Trigonal Mo3ReS5Se3 from first principles

The starting structure is that of MoS2 (P6_3/mmc), with 1/4 of the Mo replaced by Re and 3/8 of the S replaced by Se in one ordered arrangement.

How was it computed?
Structure relaxed by PBE+D3(BJ) in a DFT program.

Computing times, on virtual CPUs of a shared Intel Xeon (Granite Rapids) server
Method | k-points | One run
PBE+D3(BJ) | 12×12×2 | 1.7 min on 6 CPUs
One run is the wall time to compute the 12-atom cell from scratch, at fixed geometry with those k-points, plus any analysis of its bands, orbitals and charges, which differs between methods.

A machine-learned potential finds that this structure, once disturbed, distorts and gains at least 16 meV per atom. The density of states is a broadened average over interpolated bands, and can be 20% or more from the value at the Fermi level itself. The formation energy's elemental references include the S8 molecule. The spins were started parallel, and another order may lie lower. The k-mesh alone can make changes of about 3% in the density of states, so its trend here is hardly resolved.

What does the calculation predict?
Property | PBE+D3(BJ)
Formation energy (eV/atom) | −0.725
Spin moment per atom (μB) | 0.04
Volume per atom (Å³) | 18.18
Density of states within 0.4 eV of E_F (states/eV per atom) | 0.25

It has no band gap in PBE+D3(BJ), and the states at the Fermi level are mainly Re d and S p.

Where are the atoms?
The crystal is trigonal (P3m1). Its primitive cell in extended XYZ format, in Å:
12
Lattice="2.7807 0 -1.6054 -2.7807 0 -1.6054 0 24.4279 0" pbc="T T T"
S 0 7.484 0
S 0.927 4.629 -1.605
S 0 10.577 0
S 0.927 1.615 -1.605
S 0 19.882 0
Se 0.927 16.928 -1.605
Se 0 23.125 0
Se 0.927 13.531 -1.605
Mo 0.927 9.03 -1.605
Mo 0 15.229 0
Mo 0.927 21.414 -1.605
Re 0 3.123 0